Relaxed structures: Cr2TaNbC4

In Cr2TaNbC4, every Nb atom was replaced by Zr, Mo or Hf. Each began in the structure of Cr2TaNbC4, and the atoms and the lattice relaxed within its symmetry.

Cr2TaNbC4 (P2/m), spin-polarized, relaxed in PBEsol:
{"group": "P2/m", "cell": {"a": 5.09, "b": 3.071, "c": 5.318, "beta": 110.39}, "sites": [["C", "2m", 0.2704, 0, 0.7578], ["C", "2n", 0.2694, 0.5, 0.2555], ["Cr", "1e", 0.5, 0.5, 0], ["Cr", "1g", 0.5, 0, 0.5], ["Nb", "1f", 0, 0.5, 0.5], ["Ta", "1a", 0, 0, 0]]}

Cr2TaNbC4 (P2/m), spin-polarized, relaxed in r2SCAN+rVV10:
{"group": "P2/m", "cell": {"a": 5.155, "b": 3.111, "c": 5.387, "beta": 110.37}, "sites": [["C", "2m", 0.263, 0, 0.7556], ["C", "2n", 0.2619, 0.5, 0.2527], ["Cr", "1e", 0.5, 0.5, 0], ["Cr", "1g", 0.5, 0, 0.5], ["Nb", "1f", 0, 0.5, 0.5], ["Ta", "1a", 0, 0, 0]]}

Cr2TaNbC4 (P2/m), spin-polarized, relaxed in HSE06:
{"group": "P2/m", "cell": {"a": 5.175, "b": 3.117, "c": 5.395, "beta": 110.35}, "sites": [["C", "2m", 0.2584, 0, 0.7533], ["C", "2n", 0.2578, 0.5, 0.2521], ["Cr", "1e", 0.5, 0.5, 0], ["Cr", "1g", 0.5, 0, 0.5], ["Nb", "1f", 0, 0.5, 0.5], ["Ta", "1a", 0, 0, 0]]}

Cr2TaZrC4 (P2/m), spin-polarized, not the ground state, unstable to distortion according to a learned potential, relaxed in PBEsol:
{"group": "P2/m", "cell": {"a": 5.152, "b": 3.096, "c": 5.381, "beta": 110.24}, "sites": [["C", "2m", 0.2768, 0, 0.7662], ["C", "2n", 0.2725, 0.5, 0.2506], ["Cr", "1e", 0.5, 0.5, 0], ["Cr", "1g", 0.5, 0, 0.5], ["Ta", "1a", 0, 0, 0], ["Zr", "1f", 0, 0.5, 0.5]]}

Cr2TaZrC4 (P2/m), spin-polarized, not the ground state, unstable to distortion according to a learned potential, relaxed in r2SCAN+rVV10:
{"group": "P2/m", "cell": {"a": 5.211, "b": 3.143, "c": 5.459, "beta": 110.28}, "sites": [["C", "2m", 0.2699, 0, 0.7652], ["C", "2n", 0.2654, 0.5, 0.2471], ["Cr", "1e", 0.5, 0.5, 0], ["Cr", "1g", 0.5, 0, 0.5], ["Ta", "1a", 0, 0, 0], ["Zr", "1f", 0, 0.5, 0.5]]}

Cr2TaMoC4 (P2/m), spin-polarized, unstable to distortion according to a learned potential, relaxed in PBEsol:
{"group": "P2/m", "cell": {"a": 5.081, "b": 3.037, "c": 5.261, "beta": 110.22}, "sites": [["C", "2m", 0.2681, 0, 0.754], ["C", "2n", 0.2693, 0.5, 0.2581], ["Cr", "1e", 0.5, 0.5, 0], ["Cr", "1g", 0.5, 0, 0.5], ["Mo", "1f", 0, 0.5, 0.5], ["Ta", "1a", 0, 0, 0]]}

Cr2TaMoC4 (P2/m), spin-polarized, unstable to distortion according to a learned potential, relaxed in r2SCAN+rVV10:
{"group": "P2/m", "cell": {"a": 5.144, "b": 3.071, "c": 5.327, "beta": 110.24}, "sites": [["C", "2m", 0.2608, 0, 0.7515], ["C", "2n", 0.2626, 0.5, 0.2553], ["Cr", "1e", 0.5, 0.5, 0], ["Cr", "1g", 0.5, 0, 0.5], ["Mo", "1f", 0, 0.5, 0.5], ["Ta", "1a", 0, 0, 0]]}

Cr2TaHfC4 (P2/m), spin-polarized, not the ground state, unstable to distortion according to a learned potential, relaxed in PBEsol:
{"group": "P2/m", "cell": {"a": 5.141, "b": 3.086, "c": 5.357, "beta": 110.22}, "sites": [["C", "2m", 0.274, 0, 0.7632], ["C", "2n", 0.2712, 0.5, 0.2521], ["Cr", "1e", 0.5, 0.5, 0], ["Cr", "1g", 0.5, 0, 0.5], ["Hf", "1f", 0, 0.5, 0.5], ["Ta", "1a", 0, 0, 0]]}

Cr2TaHfC4 (P2/m), spin-polarized, not the ground state, unstable to distortion according to a learned potential, relaxed in r2SCAN+rVV10:
{"group": "P2/m", "cell": {"a": 5.2, "b": 3.13, "c": 5.428, "beta": 110.23}, "sites": [["C", "2m", 0.267, 0, 0.7617], ["C", "2n", 0.2643, 0.5, 0.2489], ["Cr", "1e", 0.5, 0.5, 0], ["Cr", "1g", 0.5, 0, 0.5], ["Hf", "1f", 0, 0.5, 0.5], ["Ta", "1a", 0, 0, 0]]}

Cr2TaHfC4 (P2/m), spin-polarized, not the ground state, unstable to distortion according to a learned potential, relaxed in HSE06:
{"group": "P2/m", "cell": {"a": 5.206, "b": 3.143, "c": 5.452, "beta": 110.25}, "sites": [["C", "2m", 0.2653, 0, 0.7624], ["C", "2n", 0.2616, 0.5, 0.2468], ["Cr", "1e", 0.5, 0.5, 0], ["Cr", "1g", 0.5, 0, 0.5], ["Hf", "1f", 0, 0.5, 0.5], ["Ta", "1a", 0, 0, 0]]}

Cr2TaZrC4 (P2/m), held on the lattice of Cr2TaNbC4, spin-polarized, relaxed in r2SCAN:
{"group": "P2/m", "cell": {"a": 5.169, "b": 3.117, "c": 5.397, "beta": 110.35}, "sites": [["C", "2m", 0.2712, 0, 0.7653], ["C", "2n", 0.2669, 0.5, 0.248], ["Cr", "1e", 0.5, 0.5, 0], ["Cr", "1g", 0.5, 0, 0.5], ["Ta", "1a", 0, 0, 0], ["Zr", "1f", 0, 0.5, 0.5]]}

Cr2TaZrC4 (P2/m), held on the lattice of Cr2TaNbC4, spin-polarized, relaxed in PBEsol:
{"group": "P2/m", "cell": {"a": 5.09, "b": 3.071, "c": 5.318, "beta": 110.39}, "sites": [["C", "2m", 0.2784, 0, 0.7665], ["C", "2n", 0.2742, 0.5, 0.2516], ["Cr", "1e", 0.5, 0.5, 0], ["Cr", "1g", 0.5, 0, 0.5], ["Ta", "1a", 0, 0, 0], ["Zr", "1f", 0, 0.5, 0.5]]}

Cr2TaZrC4 (P2/m), held on the lattice of Cr2TaNbC4, spin-polarized, relaxed in r2SCAN+rVV10:
{"group": "P2/m", "cell": {"a": 5.154, "b": 3.111, "c": 5.388, "beta": 110.37}, "sites": [["C", "2m", 0.2717, 0, 0.7653], ["C", "2n", 0.2675, 0.5, 0.2483], ["Cr", "1e", 0.5, 0.5, 0], ["Cr", "1g", 0.5, 0, 0.5], ["Ta", "1a", 0, 0, 0], ["Zr", "1f", 0, 0.5, 0.5]]}
